Crystal record: WV2TaC4 (Pmm2)

WV2TaC4 was built from TiV2TaC4 (Pmm2; itself made from TaC by substitution) by replacing Ti by W.

Structure relaxed by r2SCAN in our DFT code. Relaxed separately: the hybrid HSE06 (our DFT code), PBEsol (our DFT code) and the machine-learned potential PET-OMAD-S.

Computing times, on virtual CPUs of a shared AMD EPYC server
Method | k-points | One run
r2SCAN (our DFT code) | 13×9×7 | 82 s on 1 CPU
r2SCAN (VASP) | 13×9×7 | not given
PBEsol (our DFT code) | 13×9×7 | 54 s on 1 CPU
r2SCAN (our DFT code, second run) | 13×9×7 | 53 s on 1 CPU
HSE06 (our DFT code) | 11×7×6 | 86 s on 4 CPUs
PET-OMAD-S | n/a | under 1 s on 1 CPU
One run is the wall time to compute the 8-atom cell from scratch, at fixed geometry with those k-points, plus any analysis of its bands, orbitals and charges, which differs between methods.

The formation energy's elemental references include diamond-cubic C. HSE06 tends to make a metal's bands too wide and its moments too large, so a GGA is often nearer to measurement. The density of states is a broadened average over interpolated bands, and can be 20% or more from the value at the Fermi level itself.

The crystal is orthorhombic (Pmm2). Its primitive cell in JSON:
{"lattice_angstrom": [[3.0371, 0.0, 0.0], [0.0, 4.3049, 0.0], [0.0, 0.0, 6.0634]], "species": ["C", "C", "C", "C", "W", "V", "V", "Ta"], "fractional": [[0.0, 0.5, 0.4958], [0.5, 0.0, 0.7595], [0.0, 0.5, 0.008], [0.5, 0.0, 0.2395], [0.5, 0.5, 0.7619], [0.0, 0.0, 0.0071], [0.5, 0.5, 0.2352], [0.0, 0.0, 0.4929]]}

At 0 K, PET-OMAD-S finds it unstable, with imaginary vibration in a supercell of 32 atoms (down to 67i cm⁻¹).

Property | r2SCAN | HSE06 | PBEsol | PET-OMAD-S
Formation energy (eV/atom) | −0.429 | −0.390 | −0.393 | −0.384
Volume per atom (Å³) | 9.91 | 9.73 | 9.74 | 9.75
Bulk modulus (GPa) | n/a | n/a | 339 | 302
Density of states at E_F (states/eV per atom) | 0.46 | 0.34 | 0.46 | n/a
Shear modulus (GPa) | n/a | n/a | 223 | 168
Debye temperature from elasticity (K) | n/a | n/a | 696 | 608
Highest phonon at Γ (cm⁻¹) | n/a | n/a | 710 | 700

It has no band gap in r2SCAN. It has none in HSE06 either.